Relaxed structures: BaPdAgSb2

One point defect at a time was put into BaPdAgSb2: Sb-on-Ag antisite; Ba vacancy. The perfect cell has 30 atoms. Its lattice was held, and the atoms relaxed.

A neutral Sb-on-Ag antisite in BaPdAgSb2 (P4/nmm), 30-atom cell, relaxed in r2SCAN:
{"group": "C222", "cell": {"a": 6.802, "b": 20.405, "c": 11.127}, "sites": [["Ag", "2b", 0, 0.5, 0], ["Ag", "4g", 0, 0.1701, 0], ["Ag", "4g", 0, 0.326, 0], ["Ba", "4k", 0.25, 0.25, 0.2563], ["Ba", "8l", 0.2475, 0.0837, 0.7447], ["Pd", "4k", 0.25, 0.25, 0.6114], ["Pd", "8l", 0.2493, 0.4168, 0.3866], ["Sb", "2a", 0, 0, 0], ["Sb", "2c", 0, 0.5, 0.5], ["Sb", "2d", 0, 0, 0.5], ["Sb", "4h", 0, 0.1665, 0.5], ["Sb", "4h", 0, 0.3336, 0.5], ["Sb", "4k", 0.25, 0.25, 0.8532], ["Sb", "8l", 0.2338, 0.4109, 0.145]]}

A neutral Sb-on-Ag antisite in BaPdAgSb2 (P4/nmm), 30-atom cell, relaxed in PBEsol:
{"group": "C222", "cell": {"a": 6.71, "b": 20.13, "c": 10.99}, "sites": [["Ag", "2b", 0, 0.5, 0], ["Ag", "4g", 0, 0.1686, 0], ["Ag", "4g", 0, 0.3253, 0], ["Ba", "4k", 0.25, 0.25, 0.2569], ["Ba", "8l", 0.2463, 0.0834, 0.745], ["Pd", "4k", 0.25, 0.25, 0.6138], ["Pd", "8l", 0.2496, 0.4169, 0.384], ["Sb", "2a", 0, 0, 0], ["Sb", "2c", 0, 0.5, 0.5], ["Sb", "2d", 0, 0, 0.5], ["Sb", "4h", 0, 0.1664, 0.5], ["Sb", "4h", 0, 0.3337, 0.5], ["Sb", "4k", 0.25, 0.25, 0.8545], ["Sb", "8l", 0.2299, 0.4099, 0.1436]]}

A neutral Ba vacancy in BaPdAgSb2 (P4/nmm), 30-atom cell, relaxed in r2SCAN:
{"group": "Cmm2", "cell": {"a": 6.802, "b": 20.405, "c": 11.127}, "sites": [["Ag", "4c", 0.25, 0.25, 0.998], ["Ag", "8f", 0.2458, 0.4203, 0.9964], ["Ba", "2a", 0, 0, 0.2523], ["Ba", "4e", 0, 0.1655, 0.7508], ["Ba", "4e", 0, 0.3334, 0.2502], ["Pd", "2a", 0, 0, 0.6157], ["Pd", "2b", 0, 0.5, 0.3864], ["Pd", "4e", 0, 0.1647, 0.3855], ["Pd", "4e", 0, 0.3313, 0.6145], ["Sb", "2a", 0, 0, 0.8549], ["Sb", "2b", 0, 0.5, 0.1445], ["Sb", "4c", 0.25, 0.25, 0.4977], ["Sb", "4e", 0, 0.1656, 0.1404], ["Sb", "4e", 0, 0.3355, 0.8567], ["Sb", "8f", 0.2468, 0.4176, 0.5063]]}

A neutral Ba vacancy in BaPdAgSb2 (P4/nmm), 30-atom cell, relaxed in PBEsol:
{"group": "Cmm2", "cell": {"a": 6.71, "b": 20.13, "c": 10.99}, "sites": [["Ag", "4c", 0.25, 0.25, 0.9978], ["Ag", "8f", 0.2491, 0.4193, 0.9978], ["Ba", "2a", 0, 0, 0.2526], ["Ba", "4e", 0, 0.1657, 0.75], ["Ba", "4e", 0, 0.3337, 0.2507], ["Pd", "2a", 0, 0, 0.6172], ["Pd", "2b", 0, 0.5, 0.3833], ["Pd", "4e", 0, 0.1648, 0.3831], ["Pd", "4e", 0, 0.3311, 0.6168], ["Sb", "2a", 0, 0, 0.856], ["Sb", "2b", 0, 0.5, 0.1417], ["Sb", "4c", 0.25, 0.25, 0.4974], ["Sb", "4e", 0, 0.1661, 0.1395], ["Sb", "4e", 0, 0.3359, 0.8583], ["Sb", "8f", 0.247, 0.4175, 0.5058]]}
